Relaxed structures: FeAl2

In FeAl2, one Al atom in 16 (14-fold site) was replaced by Si, Ga or Sn. All runs used one cell of 24 atoms, in which the atoms and the lattice relaxed.

FeAl2 (Fd-3m), relaxed in PBEsol:
{"group": "Fd-3m", "origin": 2, "cell": {"a": 10.815}, "sites": [["Al", "16c", 0, 0, 0], ["Al", "48f", 0.0759, 0.375, 0.875], ["Fe", "32e", 0.0331, 0.0331, 0.2169]]}

Si substituting for Al (14-fold site) in FeAl2 (Fd-3m), 1 in 16, spin-polarized, relaxed in PBEsol:
{"group": "Imm2", "cell": {"a": 7.585, "b": 7.637, "c": 10.866}, "sites": [["Al", "2a", 0, 0, 0.1988], ["Al", "2a", 0, 0, 0.8006], ["Al", "2b", 0, 0.5, 0.4529], ["Al", "4c", 0.2467, 0, 0.3726], ["Al", "4d", 0, 0.244, 0.6266], ["Al", "8e", 0.1995, 0.3005, 0.2516], ["Al", "8e", 0.1997, 0.2012, 0.001], ["Fe", "4c", 0.182, 0.5, 0.6577], ["Fe", "4c", 0.1993, 0, 0.5911], ["Fe", "4d", 0, 0.1847, 0.4095], ["Fe", "4d", 0, 0.3185, 0.844], ["Si", "2b", 0, 0.5, 0.0345]]}

Ga substituting for Al (14-fold site) in FeAl2 (Fd-3m), 1 in 16, spin-polarized, relaxed in PBEsol (doubtful):
{"group": "Imm2", "cell": {"a": 7.643, "b": 7.659, "c": 10.839}, "sites": [["Al", "2a", 0, 0, 0.2015], ["Al", "2a", 0, 0, 0.7992], ["Al", "2b", 0, 0.5, 0.5494], ["Al", "4c", 0.2497, 0.5, 0.1251], ["Al", "4d", 0, 0.2496, 0.3752], ["Al", "8e", 0.2005, 0.2001, 0.0001], ["Al", "8e", 0.2013, 0.2988, 0.7496], ["Fe", "4c", 0.1839, 0.5, 0.3421], ["Fe", "4c", 0.1842, 0, 0.4085], ["Fe", "4d", 0, 0.1839, 0.5921], ["Fe", "4d", 0, 0.3158, 0.1585], ["Ga", "2b", 0, 0.5, 0.9481]]}

Sn substituting for Al (14-fold site) in FeAl2 (Fd-3m), 1 in 16, spin-polarized, relaxed in PBEsol:
{"group": "Imm2", "cell": {"a": 7.711, "b": 7.725, "c": 10.856}, "sites": [["Al", "2a", 0, 0, 0.1998], ["Al", "2a", 0, 0, 0.798], ["Al", "2b", 0, 0.5, 0.948], ["Al", "4c", 0.2476, 0.5, 0.1247], ["Al", "4d", 0, 0.2463, 0.3743], ["Al", "8e", 0.1956, 0.2057, 0.9975], ["Al", "8e", 0.2059, 0.2931, 0.7512], ["Fe", "4c", 0.1834, 0.5, 0.3432], ["Fe", "4c", 0.1856, 0, 0.4071], ["Fe", "4d", 0, 0.1767, 0.5934], ["Fe", "4d", 0, 0.3157, 0.1579], ["Sn", "2b", 0, 0.5, 0.5582]]}
